Relaxed structures: HfTa5C6

One point defect at a time was put into HfTa5C6: C vacancy (site 2 of 4); C vacancy (site 4 of 4). The perfect cell has 48 atoms. Its lattice was held, and the atoms relaxed.

A neutral C vacancy (site 2 of 4) in HfTa5C6 (P4/mmm), 48-atom cell, relaxed in r2SCAN:
{"group": "I4mm", "cell": {"a": 6.353, "c": 26.876}, "sites": [["C", "2a", 0, 0, 0.0855], ["C", "2a", 0, 0, 0.2507], ["C", "2a", 0, 0, 0.5839], ["C", "2a", 0, 0, 0.7495], ["C", "2a", 0, 0, 0.9154], ["C", "4b", 0, 0.5, 0.0849], ["C", "4b", 0, 0.5, 0.2501], ["C", "4b", 0, 0.5, 0.415], ["C", "8c", 0.2496, 0.2496, 0.4998], ["C", "8c", 0.2496, 0.2496, 0.3333], ["C", "8c", 0.2499, 0.2499, 0.1671], ["Hf", "2a", 0, 0, 0.0012], ["Hf", "2a", 0, 0, 0.5016], ["Hf", "4b", 0, 0.5, 0.4991], ["Ta", "2a", 0, 0, 0.1679], ["Ta", "2a", 0, 0, 0.3306], ["Ta", "2a", 0, 0, 0.666], ["Ta", "2a", 0, 0, 0.8318], ["Ta", "4b", 0, 0.5, 0.1675], ["Ta", "4b", 0, 0.5, 0.3332], ["Ta", "8c", 0.2415, 0.2415, 0.9158], ["Ta", "8c", 0.2495, 0.2495, 0.5837], ["Ta", "8c", 0.2497, 0.2497, 0.7505]]}

A neutral C vacancy (site 2 of 4) in HfTa5C6 (P4/mmm), 48-atom cell, relaxed in PBEsol:
{"group": "I4mm", "cell": {"a": 6.318, "c": 26.74}, "sites": [["C", "2a", 0, 0, 0.0854], ["C", "2a", 0, 0, 0.2507], ["C", "2a", 0, 0, 0.5838], ["C", "2a", 0, 0, 0.7496], ["C", "2a", 0, 0, 0.9155], ["C", "4b", 0, 0.5, 0.0848], ["C", "4b", 0, 0.5, 0.2501], ["C", "4b", 0, 0.5, 0.4152], ["C", "8c", 0.2495, 0.2495, 0.4998], ["C", "8c", 0.2495, 0.2495, 0.3333], ["C", "8c", 0.2499, 0.2499, 0.1671], ["Hf", "2a", 0, 0, 0.0012], ["Hf", "2a", 0, 0, 0.5016], ["Hf", "4b", 0, 0.5, 0.4991], ["Ta", "2a", 0, 0, 0.1679], ["Ta", "2a", 0, 0, 0.3306], ["Ta", "2a", 0, 0, 0.6661], ["Ta", "2a", 0, 0, 0.8318], ["Ta", "4b", 0, 0.5, 0.1674], ["Ta", "4b", 0, 0.5, 0.3333], ["Ta", "8c", 0.2414, 0.2414, 0.9159], ["Ta", "8c", 0.2497, 0.2497, 0.5837], ["Ta", "8c", 0.2498, 0.2498, 0.7504]]}

A neutral C vacancy (site 4 of 4) in HfTa5C6 (P4/mmm), 48-atom cell, relaxed in r2SCAN:
{"group": "I4/mmm", "cell": {"a": 6.353, "c": 26.876}, "sites": [["C", "2a", 0, 0, 0], ["C", "4c", 0, 0.5, 0], ["C", "4e", 0, 0, 0.1654], ["C", "4e", 0, 0, 0.3356], ["C", "8f", 0.25, 0.25, 0.25], ["C", "8g", 0, 0.5, 0.1649], ["C", "16m", 0.2499, 0.2499, 0.0828], ["Hf", "4d", 0, 0.5, 0.25], ["Hf", "4e", 0, 0, 0.2504], ["Ta", "4e", 0, 0, 0.0835], ["Ta", "4e", 0, 0, 0.4158], ["Ta", "8g", 0, 0.5, 0.0814], ["Ta", "8h", 0.2445, 0.2445, 0], ["Ta", "16m", 0.2499, 0.2499, 0.3349]]}

A neutral C vacancy (site 4 of 4) in HfTa5C6 (P4/mmm), 48-atom cell, relaxed in PBEsol:
{"group": "I4/mmm", "cell": {"a": 6.318, "c": 26.74}, "sites": [["C", "2a", 0, 0, 0], ["C", "4c", 0, 0.5, 0], ["C", "4e", 0, 0, 0.1655], ["C", "4e", 0, 0, 0.3354], ["C", "8f", 0.25, 0.25, 0.25], ["C", "8g", 0, 0.5, 0.1651], ["C", "16m", 0.2498, 0.2498, 0.4172], ["Hf", "4d", 0, 0.5, 0.25], ["Hf", "4e", 0, 0, 0.2505], ["Ta", "4e", 0, 0, 0.0835], ["Ta", "4e", 0, 0, 0.4154], ["Ta", "8g", 0, 0.5, 0.0816], ["Ta", "8h", 0.2439, 0.2439, 0], ["Ta", "16m", 0.25, 0.25, 0.1654]]}
